W3NbS5Se3 (P3m1)

W3NbS5Se3 was built from W3ReS5Se3 (P3m1; itself made from WS2 by substitution) by replacing Re by Nb.

We optimised the atoms and lattice with plane-wave r2SCAN+D3(BJ) in VASP, keeping the symmetry.

Computing times, on virtual CPUs of a shared Intel Xeon server
Method | k-points | One run
r2SCAN+D3(BJ) (VASP) | 12×12×1 | 4.8 min on 4 CPUs
r2SCAN (VASP) | 12×12×1 | 28 min on 1 CPU
One run is the wall time to compute the 12-atom cell from scratch, at fixed geometry with those k-points, plus any analysis of its bands, orbitals and charges, which differs between methods.

The formation energy's elemental references include the S8 molecule. The density of states is a broadened average over interpolated bands, and can be 20% or more from the value at the Fermi level itself.

Property | r2SCAN+D3(BJ)
Formation energy (eV/atom) | −0.902
Volume per atom (Å³) | 19.19
Density of states within 0.4 eV of E_F (states/eV per atom) | 0.20

It has no band gap in r2SCAN+D3(BJ). The tight-binding model GFN1-xTB disagrees on the volume per atom, giving 17.47 Å³.

data_W3NbS5Se3
_symmetry_space_group_name_H-M 'P3m1'
_symmetry_Int_Tables_number 156
_cell_length_a 3.254
_cell_length_b 3.254
_cell_length_c 25.115
_cell_angle_alpha 90
_cell_angle_beta 90
_cell_angle_gamma 120
loop_
_atom_site_label
_atom_site_fract_x
_atom_site_fract_y
_atom_site_fract_z
S1 0 0 0.3046
S2 0.3333 0.6667 0.0631
S3 0.3333 0.6667 0.1851
S4 0 0 0.9421
S5 0.3333 0.6667 0.6903
Se1 0 0 0.4361
Se2 0 0 0.8143
Se3 0.3333 0.6667 0.5624
W1 0 0 0.1241
W2 0 0 0.6298
W3 0.3333 0.6667 0.8818
Nb1 0.3333 0.6667 0.3663